Crystal record: K4In4AsP3 (P1)

This crystal was derived from KInP (C2/m) by replacing 25% of the P by As in an ordered pattern.

The geometry is from HSE06 (our DFT code, 420 eV cutoff). Values from r2SCAN (our DFT code) and the machine-learned potential PET-MAD-S 1.6+D3(BJ) follow a separate relaxation.

Computing times, on virtual CPUs of a shared AMD EPYC server
Method | k-points | One run
HSE06 (our DFT code) | 5×4×3 | 2.1 min on 4 CPUs
r2SCAN (our DFT code) | 5×4×3 | 3 min on 1 CPU
r2SCAN+D3(BJ) (our DFT code) | 5×4×3 | 2 min on 2 CPUs
DD-RSH-CAM (our DFT code) | 3×2×2 | 2.1 min on 1 CPU
PET-MAD-S 1.6+D3(BJ) | n/a | under 1 s on 1 CPU
One run is the wall time to compute the 12-atom cell from scratch, at fixed geometry with those k-points, plus any analysis of its bands, orbitals and charges, which differs between methods. One run of DD-RSH-CAM (our DFT code) leaves out the run for its permittivity.

The formation energy's elemental references include orthorhombic P.

The crystal is triclinic (P1). Its primitive cell in fractional coordinates:
a, b, c = 5.893, 8.419, 8.859 Å; α, β, γ = 61.99°, 88.83°, 109.61°
As 0.1165 0.4773 0.2273
P 0.6167 0.9837 0.2156
P 0.8821 0.5188 0.781
P 0.3847 0.018 0.7799
K 0.9862 0.2257 0.6698
K 0.4849 0.7273 0.664
K 0.0122 0.7759 0.3363
K 0.5127 0.2665 0.338
In 0.4587 0.2139 0.948
In 0.9597 0.7164 0.9473
In 0.5467 0.7914 0.0463
In 0.039 0.285 0.0466

Band gap (eV): HSE06 gives 1.06, r2SCAN gives 0.85
Formation energy (eV/atom): HSE06 gives −0.463, r2SCAN gives −0.543, PET-MAD-S 1.6+D3(BJ) gives −0.556
Volume per atom (Å³): HSE06 gives 29.75, r2SCAN gives 29.67, PET-MAD-S 1.6+D3(BJ) gives 28.94
Harmonic-mean hole mass (m_e): HSE06 gives 0.81

In HSE06 the gap is indirect. Local-orbital LDA in the program SIESTA disagrees on the band gap, giving 0.42 eV.

At 0 K, PBEsol in our DFT code finds no imaginary vibration at the zone centre, though PET-MAD-S 1.6+D3(BJ) finds almost no stiffness against one strain.